Relaxed structures: CrAu8Ag2

Films of CrAu8Ag2 were cut with (001), (010) or (100) faces. Each has the bulk's composition, and bare surfaces. Indices refer to the conventional cell of the ordered crystal (P-1). The in-plane lattice was held at the bulk's, and all atoms relaxed.

CrAu8Ag2 (P-1), spin-polarized, not the ground state, relaxed in r2SCAN:
{"group": "P-1", "cell": {"a": 5.021, "b": 5.025, "c": 7.7, "alpha": 96.21, "beta": 90.48, "gamma": 99.29}, "sites": [["Ag", "2i", 0.3653, 0.1837, 0.7267], ["Au", "2i", 0.089, 0.5477, 0.1775], ["Au", "2i", 0.1774, 0.0907, 0.359], ["Au", "2i", 0.2728, 0.6364, 0.5439], ["Au", "2i", 0.4568, 0.7343, 0.9098], ["Cr", "1a", 0, 0, 0]]}

The (001) surface of CrAu8Ag2 (P-1), 7.6 Å film, spin-polarized, not the ground state, relaxed in r2SCAN:
11
Lattice="5.0204 -0.0051 0 -0.8049 4.9611 0 0 0 19.892" pbc="T T F"
Au 3.435 2.164 6.698
Au 0.905 1.029 7.258
Ag 2.592 4.593 7.74
Au 0.084 3.472 8.537
Au 2.572 2.106 9.356
Cr 0.086 0.852 9.946
Au 1.816 4.553 10.536
Au 4.304 3.187 11.355
Ag 1.796 2.066 12.152
Au 4.288 0.669 12.634
Au 0.953 4.495 13.194

The (010) surface of CrAu8Ag2 (P-1), 9.8 Å film, spin-polarized, not the ground state, relaxed in r2SCAN:
22
Lattice="7.6998 0.0103 0 -0.05 5.0201 0 0 0 22.3108" pbc="T T F"
Au 6.638 4.897 6.673
Au 3.854 4.17 7.047
Au 1.138 3.335 7.36
Ag 6.039 2.407 7.692
Au 3.243 1.647 8.147
Cr 0.6 0.838 8.641
Au 5.521 0.022 9.198
Ag 2.694 4.171 9.613
Au 7.651 3.317 10.001
Au 4.923 2.484 10.47
Au 2.142 1.637 10.915
Au 7.193 0.793 11.396
Au 4.361 4.967 11.841
Au 1.634 4.134 12.31
Ag 6.591 3.279 12.698
Au 3.814 2.408 13.113
Cr 1.034 1.583 13.67
Au 6.091 0.784 14.164
Ag 3.296 0.024 14.619
Au 0.447 4.105 14.951
Au 5.43 3.28 15.264
Au 2.647 2.554 15.638

The (010) surface of CrAu8Ag2 (P-1), 9.8 Å film, spin-polarized, not the ground state, relaxed in PBEsol:
22
Lattice="7.5987 0.0001 0 -0.056 4.9558 0 0 0 22.3108" pbc="T T F"
Au 6.557 4.842 6.709
Au 3.802 4.1 7.074
Au 1.116 3.281 7.402
Ag 5.963 2.377 7.734
Au 3.194 1.608 8.187
Cr 0.578 0.82 8.689
Au 5.445 0.011 9.207
Ag 2.651 4.115 9.625
Au 7.545 3.265 10.008
Au 4.849 2.445 10.473
Au 2.114 1.613 10.919
Au 7.095 0.774 11.392
Au 4.304 4.898 11.838
Au 1.608 4.078 12.302
Ag 6.502 3.227 12.686
Au 3.764 2.376 13.104
Cr 1.032 1.567 13.622
Au 6.014 0.779 14.124
Ag 3.246 0.011 14.576
Au 0.438 4.061 14.909
Au 5.351 3.243 15.237
Au 2.595 2.501 15.602

The (100) surface of CrAu8Ag2 (P-1), 9.8 Å film, spin-polarized, not the ground state, relaxed in r2SCAN:
22
Lattice="5.0259 -0.0018 0 -0.8303 7.6549 0 0 0 22.3589" pbc="T T F"
Au 3.539 6.692 6.716
Ag 0.978 5.414 6.972
Au 3.474 4.014 7.336
Au 0.945 2.692 7.78
Au 3.431 1.356 8.025
Cr 0.88 0.093 8.686
Au 2.447 6.449 9.246
Au -0.041 5.057 9.653
Au 2.455 3.676 10.049
Ag -0.094 2.252 10.433
Au 2.407 0.913 10.929
Au 4.171 7.17 11.43
Ag 1.645 5.832 11.926
Au 4.122 4.407 12.309
Au 1.592 3.028 12.706
Au 4.13 1.634 13.113
Cr 1.502 0.336 13.673
Au 3.147 6.727 14.334
Au 0.607 5.393 14.579
Au 3.103 4.069 15.023
Ag 0.573 2.671 15.387
Au 3.038 1.391 15.643

The (100) surface of CrAu8Ag2 (P-1), 9.8 Å film, spin-polarized, not the ground state, relaxed in PBEsol:
22
Lattice="4.9768 0 0 -0.8195 7.5544 0 0 0 22.3589" pbc="T T F"
Au 3.491 6.713 6.748
Ag 0.941 5.428 7.008
Au 3.398 4.047 7.389
Au 0.883 2.717 7.828
Au 3.348 1.403 8.118
Cr 0.846 0.13 8.73
Au 2.422 6.375 9.248
Au -0.044 5.001 9.652
Au 2.434 3.624 10.06
Ag -0.087 2.233 10.463
Au 2.386 0.9 10.94
Au 4.13 7.079 11.418
Ag 1.626 5.746 11.896
Au 4.082 4.355 12.299
Au 1.583 2.978 12.707
Au 4.094 1.604 13.111
Cr 1.513 0.295 13.629
Au 3.168 6.576 14.241
Au 0.656 5.262 14.531
Au 3.119 3.932 14.97
Ag 0.598 2.551 15.351
Au 3.025 1.266 15.611
